Relaxed structures: In3Ga2N5

In In3Ga2N5, every Ga atom was replaced by B or Al. Each began in the structure of In3Ga2N5, and the atoms and the lattice relaxed within its symmetry.

In3Al2N5 (R3m), relaxed in PBE:
{"group": "R3m", "cell": {"a": 3.378, "c": 41.911}, "sites": [["Al", "3a", 0, 0, 0.1992], ["Al", "3a", 0, 0, 0.4019], ["In", "3a", 0, 0, 0.0029], ["In", "3a", 0, 0, 0.5976], ["In", "3a", 0, 0, 0.8004], ["N", "3a", 0, 0, 0.0556], ["N", "3a", 0, 0, 0.2439], ["N", "3a", 0, 0, 0.4466], ["N", "3a", 0, 0, 0.6491], ["N", "3a", 0, 0, 0.8529]]}

In3Al2N5 (R3m), held on the lattice of In3Ga2N5, relaxed in PBE:
{"group": "R3m", "cell": {"a": 3.429, "c": 42.243}, "sites": [["Al", "3a", 0, 0, 0.5981], ["Al", "3a", 0, 0, 0.8006], ["In", "3a", 0, 0, 0.1998], ["In", "3a", 0, 0, 0.4025], ["In", "3a", 0, 0, 0.9973], ["N", "3a", 0, 0, 0.1471], ["N", "3a", 0, 0, 0.3508], ["N", "3a", 0, 0, 0.5533], ["N", "3a", 0, 0, 0.7559], ["N", "3a", 0, 0, 0.9445]]}
